Relaxed structures: SnGeTe2

In SnGeTe2 at 4 GPa, every Ge atom was replaced by Zn or Cd. Each began in the structure of SnGeTe2, and the atoms and the lattice relaxed at 4 GPa within its symmetry.

SnZnTe2 (Pmmn), at 4 GPa, relaxed in rev-vdW-DF2 (VASP):
{"group": "Pmmn", "origin": 2, "cell": {"a": 4.014, "b": 4.025, "c": 12.722}, "sites": [["Sn", "2a", 0.25, 0.25, 0.672], ["Te", "2a", 0.25, 0.25, 0.4115], ["Te", "2b", 0.25, 0.75, 0.8768], ["Zn", "2b", 0.25, 0.75, 0.0934]]}

SnCdTe2 (P4/nmm), at 4 GPa, relaxed in rev-vdW-DF2 (VASP):
{"group": "P4/nmm", "origin": 2, "cell": {"a": 4.298, "c": 12.118}, "sites": [["Cd", "2c", 0.25, 0.25, 0.8768], ["Sn", "2c", 0.25, 0.25, 0.3722], ["Te", "2c", 0.25, 0.25, 0.1207], ["Te", "2c", 0.25, 0.25, 0.6298]]}
